Relaxed structures: Zn2SSe

One point defect at a time was put into Zn2SSe: Zn vacancy (site 1 of 4); Zn vacancy (site 4 of 4); Se vacancy (site 2 of 2). The perfect cell has 32 atoms. Its lattice was held, and the atoms relaxed.

Zn2SSe (Pmc21), relaxed in r2SCAN:
{"group": "Pmc2_1", "cell": {"a": 3.905, "b": 6.769, "c": 12.786}, "sites": [["S", "2a", 0, 0.3381, 0.4381], ["S", "2b", 0.5, 0.4984, 0.1879], ["Se", "2a", 0, 0.0019, 0.1864], ["Se", "2b", 0.5, 0.1703, 0.9373], ["Zn", "2a", 0, 0.0108, 0.4961], ["Zn", "2a", 0, 0.3435, 0.2525], ["Zn", "2b", 0.5, 0.1768, 0.7476], ["Zn", "2b", 0.5, 0.4914, 0.504]]}

Zn2SSe (Pmc21), relaxed in PBEsol:
{"group": "Pmc2_1", "cell": {"a": 3.881, "b": 6.728, "c": 12.708}, "sites": [["S", "2a", 0, 0.3387, 0.4381], ["S", "2b", 0.5, 0.4981, 0.188], ["Se", "2a", 0, 0.0023, 0.1864], ["Se", "2b", 0.5, 0.1703, 0.9373], ["Zn", "2a", 0, 0.0114, 0.4959], ["Zn", "2a", 0, 0.3439, 0.2527], ["Zn", "2b", 0.5, 0.1771, 0.7475], ["Zn", "2b", 0.5, 0.4912, 0.5042]]}

Zn2SSe (Pmc21), relaxed in r2SCAN+D4:
{"group": "Pmc2_1", "cell": {"a": 3.89, "b": 6.743, "c": 12.738}, "sites": [["S", "2a", 0, 0.3382, 0.438], ["S", "2b", 0.5, 0.4983, 0.1879], ["Se", "2a", 0, 0.0021, 0.1864], ["Se", "2b", 0.5, 0.1704, 0.9373], ["Zn", "2a", 0, 0.011, 0.4961], ["Zn", "2a", 0, 0.3437, 0.2526], ["Zn", "2b", 0.5, 0.1769, 0.7476], ["Zn", "2b", 0.5, 0.4912, 0.5041]]}

A neutral Zn vacancy (site 1 of 4) in Zn2SSe (Pmc21), 32-atom cell, spin-polarized, relaxed in r2SCAN:
31
Lattice="7.8097 0 0 3.9048 -6.7685 0 -3.9048 0 -12.7856" pbc="T T T"
Zn 1.952 -3.342 -12.739
Se 3.92 -6.749 -10.428
Se 7.795 -6.749 -10.428
S 1.952 -3.385 -10.371
S 5.857 -3.412 -10.415
Zn -1.952 -1.201 -9.661
Zn 1.952 -1.189 -9.584
Zn 0.001 -4.439 -9.546
Zn 3.904 -4.439 -9.546
S 3.897 -4.466 -7.176
S 7.818 -4.466 -7.176
Se 5.857 -1.133 -7.213
Se 1.952 -1.109 -7.149
Zn 3.88 -6.664 -6.351
Zn 7.835 -6.664 -6.351
Zn 1.952 -3.422 -6.272
Zn 5.857 -3.432 -6.332
S 1.952 -3.361 -3.968
S 5.857 -3.375 -3.988
Se 3.825 -6.74 -3.929
Se 7.889 -6.74 -3.929
Zn 5.857 -5.595 -3.247
Zn 3.876 -2.322 -3.196
Zn 7.839 -2.322 -3.196
Se 9.762 -5.671 -0.958
Se 5.857 -5.641 -0.8
S 3.905 -2.321 -0.801
S 7.81 -2.321 -0.801
Zn 3.935 -0.098 -0.101
Zn 7.78 -0.098 -0.101
Zn 9.762 -3.397 -0.015

A neutral Zn vacancy (site 1 of 4) in Zn2SSe (Pmc21), 32-atom cell, spin-polarized, relaxed in PBEsol (doubtful):
31
Lattice="7.7628 0 0 3.8814 -6.7282 0 -3.8814 0 -12.7077" pbc="T T T"
Zn 1.941 -3.326 -12.678
Se 3.892 -6.718 -10.357
Se 7.753 -6.718 -10.357
S 5.822 -3.405 -10.351
S 1.941 -3.372 -10.314
Zn -1.941 -1.209 -9.6
Zn 0.002 -4.417 -9.488
Zn 3.88 -4.417 -9.488
Zn 1.941 -1.189 -9.523
Se 5.822 -1.121 -7.161
S 3.872 -4.431 -7.13
S 7.773 -4.431 -7.13
Se 1.941 -1.089 -7.094
Zn 3.855 -6.613 -6.296
Zn 7.789 -6.613 -6.296
Zn 5.822 -3.41 -6.288
Zn 1.941 -3.389 -6.231
S 5.822 -3.352 -3.957
Se 3.757 -6.673 -3.889
Se 7.887 -6.673 -3.889
S 1.941 -3.369 -3.946
Zn 5.822 -5.57 -3.228
Zn 3.842 -2.301 -3.177
Zn 7.802 -2.301 -3.177
Se 9.704 -5.631 -1.062
Se 5.822 -5.626 -0.793
S 3.878 -2.31 -0.797
S 7.767 -2.31 -0.797
Zn 3.964 -0.085 -0.092
Zn 7.68 -0.085 -0.092
Zn 9.704 -3.416 -0.016

A neutral Zn vacancy (site 1 of 4) in Zn2SSe (Pmc21), 32-atom cell, spin-polarized, relaxed in r2SCAN+D4:
31
Lattice="7.7793 0 0 3.8897 -6.7427 0 -3.8897 0 -12.7378" pbc="T T T"
Zn 1.945 -3.327 -12.695
Se 3.905 -6.724 -10.389
Se 7.764 -6.724 -10.389
S 5.834 -3.401 -10.378
S 1.945 -3.373 -10.333
Zn -1.945 -1.199 -9.627
Zn 0.001 -4.422 -9.51
Zn 3.889 -4.422 -9.51
Zn 1.945 -1.186 -9.544
Se 5.834 -1.129 -7.187
S 3.881 -4.449 -7.149
S 7.788 -4.449 -7.149
Se 1.945 -1.106 -7.115
Zn 3.863 -6.639 -6.321
Zn 7.806 -6.639 -6.321
Zn 5.834 -3.421 -6.308
Zn 1.945 -3.413 -6.244
S 5.834 -3.363 -3.973
Se 3.791 -6.706 -3.907
Se 7.877 -6.706 -3.907
S 1.945 -3.364 -3.948
Zn 5.834 -5.579 -3.237
Zn 3.858 -2.311 -3.186
Zn 7.811 -2.311 -3.186
Se 9.724 -5.643 -0.984
Se 5.834 -5.62 -0.797
S 3.889 -2.31 -0.799
S 7.78 -2.31 -0.799
Zn 3.931 -0.092 -0.101
Zn 7.738 -0.092 -0.101
Zn 9.724 -3.39 -0.017

A neutral Zn vacancy (site 4 of 4) in Zn2SSe (Pmc21), 32-atom cell, relaxed in r2SCAN:
31
Lattice="7.8097 0 0 3.9048 -6.7685 0 -3.9048 0 -12.7856" pbc="T T T"
Zn -1.952 -3.321 -12.751
Zn 1.952 -3.329 -12.715
S 1.952 -3.423 -10.372
S 5.857 -3.394 -10.405
Se 0.015 -0.007 -10.393
Se 3.89 -0.007 -10.393
Zn -1.952 -1.213 -9.601
Zn -0.027 -4.454 -9.509
Zn 3.932 -4.454 -9.509
Zn 1.952 -1.243 -9.531
S 3.939 -4.48 -7.209
S 7.775 -4.48 -7.209
Se 5.857 -1.14 -7.178
Se 1.952 -1.26 -7.135
Zn 3.95 -6.647 -6.462
Zn 7.764 -6.647 -6.462
Zn 5.857 -3.49 -6.372
Se 3.893 -6.759 -4.017
Se 7.822 -6.759 -4.017
S 1.952 -3.311 -4.04
S 5.857 -3.34 -3.999
Zn 9.762 -5.448 -3.271
Zn 5.857 -5.533 -3.248
Zn 3.85 -2.346 -3.18
Zn 7.865 -2.346 -3.18
Se 5.857 -5.626 -0.804
Se 9.762 -5.62 -0.82
S 3.915 -2.295 -0.789
S 7.799 -2.295 -0.789
Zn 3.913 -0.093 -0.043
Zn 7.802 -0.093 -0.043

A neutral Zn vacancy (site 4 of 4) in Zn2SSe (Pmc21), 32-atom cell, relaxed in PBEsol:
31
Lattice="7.7628 0 0 3.8814 -6.7282 0 -3.8814 0 -12.7077" pbc="T T T"
Zn -1.941 -3.301 -12.667
Zn 1.941 -3.309 -12.636
S 1.941 -3.406 -10.308
S 5.822 -3.375 -10.338
Se 0.02 -0.005 -10.325
Se 3.862 -0.005 -10.325
Zn -1.941 -1.205 -9.538
Zn 1.941 -1.241 -9.456
Zn -0.026 -4.423 -9.444
Zn 3.907 -4.423 -9.444
S 3.892 -4.434 -7.153
S 7.752 -4.434 -7.153
Se 1.941 -1.297 -7.068
Se 5.822 -1.131 -7.128
Zn 3.941 -6.602 -6.434
Zn 7.703 -6.602 -6.434
Zn 5.822 -3.476 -6.341
S 1.941 -3.283 -4.053
Se 3.867 -6.72 -3.997
Se 7.777 -6.72 -3.997
S 5.822 -3.316 -3.979
Zn 9.704 -5.404 -3.259
Zn 5.822 -5.498 -3.232
Zn 3.825 -2.334 -3.162
Zn 7.82 -2.334 -3.162
Se 5.822 -5.594 -0.8
Se 9.704 -5.585 -0.821
S 3.891 -2.286 -0.788
S 7.754 -2.286 -0.788
Zn 3.891 -0.097 -0.042
Zn 7.754 -0.097 -0.042

A neutral Zn vacancy (site 4 of 4) in Zn2SSe (Pmc21), 32-atom cell, relaxed in r2SCAN+D4:
31
Lattice="7.7793 0 0 3.8897 -6.7427 0 -3.8897 0 -12.7378" pbc="T T T"
Zn -1.945 -3.307 -12.7
Zn 1.945 -3.315 -12.669
S 5.834 -3.383 -10.363
Se 0.017 -0.005 -10.352
Se 3.872 -0.005 -10.352
S 1.945 -3.41 -10.335
Zn -1.945 -1.206 -9.565
Zn -0.023 -4.434 -9.468
Zn 3.913 -4.434 -9.468
Zn 1.945 -1.24 -9.488
S 3.908 -4.453 -7.173
S 7.761 -4.453 -7.173
Se 1.945 -1.276 -7.096
Se 5.834 -1.135 -7.149
Zn 3.94 -6.621 -6.443
Zn 7.729 -6.621 -6.443
Zn 5.834 -3.481 -6.353
Se 3.877 -6.736 -4.002
Se 7.792 -6.736 -4.002
S 1.945 -3.298 -4.04
S 5.834 -3.328 -3.985
Zn 9.724 -5.427 -3.267
Zn 5.834 -5.514 -3.237
Zn 3.836 -2.338 -3.172
Zn 7.833 -2.338 -3.172
Se 5.834 -5.605 -0.799
Se 9.724 -5.597 -0.82
S 3.899 -2.287 -0.789
S 7.77 -2.287 -0.789
Zn 3.899 -0.093 -0.044
Zn 7.77 -0.093 -0.044

A neutral Se vacancy (site 2 of 2) in Zn2SSe (Pmc21), 32-atom cell, relaxed in r2SCAN:
31
Lattice="7.8097 0 0 3.9048 -6.7685 0 -3.9048 0 -12.7856" pbc="T T T"
Zn 2.002 -3.429 -12.736
Zn 5.808 -3.429 -12.736
Se 7.81 -6.689 -10.498
S 1.965 -3.369 -10.364
S 5.845 -3.369 -10.364
Se 0 -0.013 -10.363
Zn -2.019 -1.144 -9.56
Zn 2.019 -1.144 -9.56
Zn 0 -4.421 -9.519
Zn 3.905 -4.443 -9.538
S 3.905 -4.432 -7.178
S 7.81 -4.38 -7.139
Se 2.074 -0.98 -7.088
Se 5.736 -0.98 -7.088
Zn 3.905 -6.68 -6.413
Zn 1.973 -3.316 -6.393
Zn 5.837 -3.316 -6.393
Zn 7.81 -6.447 -5.857
Se 3.905 -6.664 -3.981
S 1.904 -3.385 -4.017
S 5.905 -3.385 -4.017
Zn 6.336 -5.704 -3.528
Zn 9.283 -5.704 -3.528
Zn 7.81 -2.207 -3.183
Zn 3.905 -2.975 -2.981
Se 5.933 -5.692 -0.991
Se 9.686 -5.692 -0.991
S 3.905 -2.404 -0.753
S 7.81 -2.312 -0.808
Zn 0 -0.055 -0.189
Zn 3.905 -0.123 -0.019

A neutral Se vacancy (site 2 of 2) in Zn2SSe (Pmc21), 32-atom cell, relaxed in PBEsol:
31
Lattice="7.7628 0 0 3.8814 -6.7282 0 -3.8814 0 -12.7077" pbc="T T T"
Zn 1.991 -3.413 -12.657
Zn 5.772 -3.413 -12.657
Se 7.763 -6.643 -10.444
S 1.954 -3.351 -10.299
S 5.809 -3.351 -10.299
Se 0 -0.015 -10.296
Zn 0 -4.392 -9.458
Zn 3.881 -4.418 -9.477
Zn -2.012 -1.139 -9.501
Zn 2.012 -1.139 -9.501
S 3.881 -4.406 -7.131
S 7.763 -4.351 -7.093
Se 2.071 -0.966 -7.04
Se 5.692 -0.966 -7.04
Zn 3.881 -6.641 -6.373
Zn 1.962 -3.294 -6.353
Zn 5.801 -3.294 -6.353
Zn 7.763 -6.398 -5.809
S 1.888 -3.366 -3.995
S 5.874 -3.366 -3.995
Se 3.881 -6.616 -3.948
Zn 6.304 -5.67 -3.517
Zn 9.222 -5.67 -3.517
Zn 7.763 -2.195 -3.163
Zn 3.881 -2.961 -2.961
Se 5.901 -5.659 -0.996
Se 9.625 -5.659 -0.996
S 7.763 -2.303 -0.803
S 3.881 -2.396 -0.74
Zn 0 -0.056 -0.2
Zn 3.881 -0.129 -0.018

A neutral Se vacancy (site 2 of 2) in Zn2SSe (Pmc21), 32-atom cell, relaxed in r2SCAN+D4:
31
Lattice="7.7793 0 0 3.8897 -6.7427 0 -3.8897 0 -12.7378" pbc="T T T"
Zn 1.994 -3.417 -12.689
Zn 5.786 -3.417 -12.689
Se 7.779 -6.661 -10.464
S 1.957 -3.356 -10.325
S 5.823 -3.356 -10.325
Se 0 -0.013 -10.322
Zn 0 -4.404 -9.481
Zn 3.89 -4.426 -9.502
Zn -2.014 -1.14 -9.523
Zn 2.014 -1.14 -9.523
S 3.89 -4.414 -7.152
S 7.779 -4.367 -7.111
Se 2.069 -0.973 -7.059
Se 5.71 -0.973 -7.059
Zn 3.89 -6.654 -6.39
Zn 1.964 -3.303 -6.369
Zn 5.815 -3.303 -6.369
Zn 7.779 -6.425 -5.822
Se 3.89 -6.634 -3.964
S 1.895 -3.372 -4.003
S 5.885 -3.372 -4.003
Zn 6.318 -5.688 -3.518
Zn 9.241 -5.688 -3.518
Zn 7.779 -2.197 -3.171
Zn 3.89 -2.96 -2.973
Se 5.912 -5.669 -0.992
Se 9.647 -5.669 -0.992
S 3.89 -2.393 -0.751
S 7.779 -2.304 -0.805
Zn 0 -0.053 -0.193
Zn 3.89 -0.124 -0.016
